Relaxed structures: ZrBi

Films of ZrBi with (001) faces were cut to different thicknesses. Each has the bulk's composition, and bare surfaces. The in-plane lattice was held at the bulk's, and all atoms relaxed.

The (001) surface of ZrBi (P213), 5.8 Å film, relaxed in r2SCAN:
8
Lattice="5.8118 0 0 0 5.8118 0 0 0 17.1066" pbc="T T F"
Bi 2.906 0 6.531
Bi 0 2.906 6.531
Zr 0 0 7.539
Zr 2.906 2.906 7.539
Zr 2.906 0 9.567
Zr 0 2.906 9.567
Bi 0 0 10.576
Bi 2.906 2.906 10.576

The (001) surface of ZrBi (P213), 5.8 Å film, relaxed in PBEsol:
8
Lattice="5.7506 0 0 0 5.7506 0 0 0 17.1066" pbc="T T F"
Bi 2.875 0 6.535
Bi 0 2.875 6.535
Zr 0 0 7.564
Zr 2.875 2.875 7.564
Zr 2.875 0 9.542
Zr 0 2.875 9.542
Bi 0 0 10.571
Bi 2.875 2.876 10.571

The (001) surface of ZrBi (P213), 8.6 Å film, relaxed in r2SCAN:
12
Lattice="5.8118 0 0 0 5.8118 0 0 0 19.9818" pbc="T T F"
Bi 3.084 5.299 6.265
Zr 2.344 2.311 6.761
Bi 5.292 2.307 7.406
Zr 0.468 5.168 7.784
Zr 3.505 0.589 9.377
Bi 2.37 3.498 9.518
Bi 0.536 0.592 10.464
Zr 5.213 3.495 10.605
Zr 2.438 2.263 12.198
Bi 3.426 5.213 12.576
Zr 0.562 5.217 13.22
Bi 5.634 2.393 13.717

The (001) surface of ZrBi (P213), 8.6 Å film, relaxed in PBEsol:
12
Lattice="5.7506 0 0 0 5.7506 0 0 0 19.9818" pbc="T T F"
Bi 3.173 5.186 6.362
Zr 2.309 2.219 6.797
Bi 5.24 2.314 7.476
Zr 0.515 5.147 7.781
Zr 3.465 0.62 9.378
Bi 2.344 3.487 9.524
Bi 0.531 0.611 10.458
Zr 5.161 3.495 10.604
Zr 2.36 2.271 12.2
Bi 3.386 5.189 12.506
Zr 0.567 5.094 13.185
Bi 5.453 2.311 13.62

The (001) surface of ZrBi (P213), 11.5 Å film, relaxed in r2SCAN:
16
Lattice="5.8118 0 0 0 5.8118 0 0 0 22.857" pbc="T T F"
Bi 3.174 5.22 6.238
Zr 2.395 2.224 6.745
Bi 5.36 2.28 7.422
Zr 0.549 5.15 7.764
Zr 3.561 0.585 9.293
Bi 2.4 3.457 9.505
Bi 0.579 0.542 10.52
Zr 5.229 3.51 10.554
Zr 2.323 2.302 12.303
Bi 3.484 5.27 12.337
Bi 5.306 2.355 13.352
Zr 0.656 5.226 13.565
Zr 3.455 0.661 15.093
Bi 2.454 3.532 15.435
Zr 5.301 3.588 16.112
Bi 0.268 0.592 16.619

The (001) surface of ZrBi (P213), 11.5 Å film, relaxed in PBEsol:
16
Lattice="5.7506 0 0 0 5.7506 0 0 0 22.857" pbc="T T F"
Bi 3.224 5.089 6.357
Zr 2.342 2.125 6.8
Bi 5.288 2.265 7.497
Zr 0.555 5.107 7.784
Zr 3.509 0.589 9.32
Bi 2.357 3.429 9.522
Bi 0.564 0.544 10.53
Zr 5.163 3.48 10.562
Zr 2.288 2.27 12.295
Bi 3.439 5.206 12.327
Bi 5.232 2.322 13.335
Zr 0.633 5.161 13.537
Zr 3.43 0.643 15.073
Bi 2.413 3.486 15.36
Zr 5.217 3.626 16.057
Bi 0.349 0.661 16.5
